Relaxed structures: WGeSi

Films of WGeSi with (010) faces were cut to different thicknesses. Each has the bulk's composition, and bare surfaces. Indices refer to the conventional cell of the ordered crystal (Cmmm). On the tetragonal axes of the simpler crystal in which Si and Ge aren't told apart, (010) is of the type {001}. The in-plane lattice was held at the bulk's, and all atoms relaxed.

WGeSi (Cmmm), relaxed in PBE (GPAW):
{"group": "Cmmm", "cell": {"a": 4.654, "b": 8.076, "c": 4.649}, "sites": [["Ge", "4j", 0, 0.1661, 0.5], ["Si", "4i", 0, 0.3387, 0], ["W", "2a", 0, 0, 0], ["W", "2c", 0, 0.5, 0.5]]}

The (010) surface of WGeSi (Cmmm), 4.0 Å film, relaxed in PBE (GPAW):
6
Lattice="4.6495 0 0 0 4.6543 0 0 0 15.6847" pbc="T T F"
Ge 2.325 2.327 6.47
Si 0 0 6.641
W 2.325 0 7.842
W 0 2.327 7.842
Si 0 0 9.044
Ge 2.325 2.327 9.214

The (010) surface of WGeSi (Cmmm), 8.1 Å film, relaxed in PBE (GPAW):
12
Lattice="4.6495 0 0 0 4.6543 0 0 0 19.7224" pbc="T T F"
Ge 2.325 2.327 6.221
Si 0 0 6.787
W 2.325 0 7.827
W 0 2.327 7.938
Ge 2.325 2.327 9.11
Si 0 0 9.226
Si 0 2.327 10.496
Ge 2.325 0 10.612
W 0 0 11.784
W 2.325 2.327 11.895
Si 0 2.327 12.935
Ge 2.325 0 13.501

The (010) surface of WGeSi (Cmmm), 12.1 Å film, relaxed in PBE (GPAW):
18
Lattice="4.6495 0 0 0 4.6543 0 0 0 23.7602" pbc="T T F"
Ge 2.325 2.327 6.192
Si 0 0 6.774
W 2.325 0 7.825
W 0 2.327 7.93
Ge 2.325 2.327 9.1
Si 0 0 9.208
Ge 2.325 0 10.527
Si 0 2.327 10.56
W 0 0 11.88
W 2.325 2.327 11.88
Ge 2.325 0 13.233
Si 0 2.327 13.2
Si 0 0 14.552
Ge 2.325 2.327 14.66
W 0 2.327 15.83
W 2.325 0 15.936
Si 0 0 16.986
Ge 2.325 2.327 17.568

The (010) surface of WGeSi (Cmmm), 16.2 Å film, relaxed in PBE (GPAW):
24
Lattice="4.6495 0 0 0 4.6543 0 0 0 27.7979" pbc="T T F"
Ge 2.325 2.327 6.178
Si 0 0 6.783
W 2.325 0 7.82
W 0 2.327 7.936
Ge 2.325 2.327 9.09
Si 0 0 9.216
Ge 2.325 0 10.522
Si 0 2.327 10.557
W 0 0 11.878
W 2.325 2.327 11.869
Ge 2.325 0 13.221
Si 0 2.327 13.168
Si 0 0 14.63
Ge 2.325 2.327 14.577
W 2.325 0 15.929
W 0 2.327 15.92
Si 0 0 17.241
Ge 2.325 2.327 17.276
Si 0 2.327 18.582
Ge 2.325 0 18.708
W 0 0 19.862
W 2.325 2.327 19.978
Si 0 2.327 21.015
Ge 2.325 0 21.62
